Relaxed structures: BaSr2Cl6

Biaxial strain was applied to BaSr2Cl6 in the (0001) plane. Positive strain is tensile. The atoms and the rest of the lattice relaxed, so that the only stress is the imposed one.

BaSr2Cl6 (P-6), relaxed in r2SCAN (VASP):
{"group": "P-6", "cell": {"a": 7.887, "c": 4.461}, "sites": [["Ba", "1e", "2/3", "1/3", 0], ["Cl", "3j", 0.0101, 0.2575, 0], ["Cl", "3k", 0.0093, 0.5961, 0.5], ["Sr", "1b", 0, 0, 0.5], ["Sr", "1c", "1/3", "2/3", 0]]}

BaSr2Cl6 (P-6), -1.5% biaxial strain in the (0001) plane, relaxed in r2SCAN (VASP):
{"group": "P-6", "cell": {"a": 7.769, "c": 4.527}, "sites": [["Ba", "1e", "2/3", "1/3", 0], ["Cl", "3j", 0.0114, 0.2569, 0], ["Cl", "3k", 0.0084, 0.5955, 0.5], ["Sr", "1b", 0, 0, 0.5], ["Sr", "1c", "1/3", "2/3", 0]]}

BaSr2Cl6 (P-6), -1.5% biaxial strain in the (0001) plane, relaxed in PBEsol (VASP):
{"group": "P-6", "cell": {"a": 7.664, "c": 4.468}, "sites": [["Ba", "1e", "2/3", "1/3", 0], ["Cl", "3j", 0.0112, 0.2566, 0], ["Cl", "3k", 0.0078, 0.595, 0.5], ["Sr", "1b", 0, 0, 0.5], ["Sr", "1c", "1/3", "2/3", 0]]}

BaSr2Cl6 (P-6), -3% biaxial strain in the (0001) plane, relaxed in r2SCAN (VASP):
{"group": "P-6", "cell": {"a": 7.651, "c": 4.596}, "sites": [["Ba", "1e", "2/3", "1/3", 0], ["Cl", "3j", 0.0127, 0.256, 0], ["Cl", "3k", 0.0075, 0.5944, 0.5], ["Sr", "1b", 0, 0, 0.5], ["Sr", "1c", "1/3", "2/3", 0]]}

BaSr2Cl6 (P-6), -3% biaxial strain in the (0001) plane, relaxed in PBEsol (VASP):
{"group": "P-6", "cell": {"a": 7.547, "c": 4.536}, "sites": [["Ba", "1e", "2/3", "1/3", 0], ["Cl", "3j", 0.0123, 0.2554, 0], ["Cl", "3k", 0.007, 0.5937, 0.5], ["Sr", "1b", 0, 0, 0.5], ["Sr", "1c", "1/3", "2/3", 0]]}

BaSr2Cl6 (P-6), -4.5% biaxial strain in the (0001) plane, relaxed in r2SCAN (VASP):
{"group": "P-6", "cell": {"a": 7.532, "c": 4.666}, "sites": [["Ba", "1e", "2/3", "1/3", 0], ["Cl", "3j", 0.0138, 0.2549, 0], ["Cl", "3k", 0.0068, 0.593, 0.5], ["Sr", "1b", 0, 0, 0.5], ["Sr", "1c", "1/3", "2/3", 0]]}

BaSr2Cl6 (P-6), -4.5% biaxial strain in the (0001) plane, relaxed in PBEsol (VASP):
{"group": "P-6", "cell": {"a": 7.431, "c": 4.606}, "sites": [["Ba", "1e", "2/3", "1/3", 0], ["Cl", "3j", 0.0134, 0.254, 0], ["Cl", "3k", 0.0064, 0.5921, 0.5], ["Sr", "1b", 0, 0, 0.5], ["Sr", "1c", "1/3", "2/3", 0]]}

BaSr2Cl6 (P-6), -4.5% biaxial strain in the (0001) plane, other dimensions held, relaxed in r2SCAN (VASP):
{"group": "P-6", "cell": {"a": 7.532, "c": 4.461}, "sites": [["Ba", "1e", "2/3", "1/3", 0], ["Cl", "3j", 0.0118, 0.2552, 0], ["Cl", "3k", 0.0091, 0.594, 0.5], ["Sr", "1b", 0, 0, 0.5], ["Sr", "1c", "1/3", "2/3", 0]]}

BaSr2Cl6 (P-6), -4.5% biaxial strain in the (0001) plane, other dimensions held, relaxed in PBEsol (VASP):
{"group": "P-6", "cell": {"a": 7.431, "c": 4.402}, "sites": [["Ba", "1e", "2/3", "1/3", 0], ["Cl", "3j", 0.0115, 0.2547, 0], ["Cl", "3k", 0.0086, 0.5935, 0.5], ["Sr", "1b", 0, 0, 0.5], ["Sr", "1c", "1/3", "2/3", 0]]}
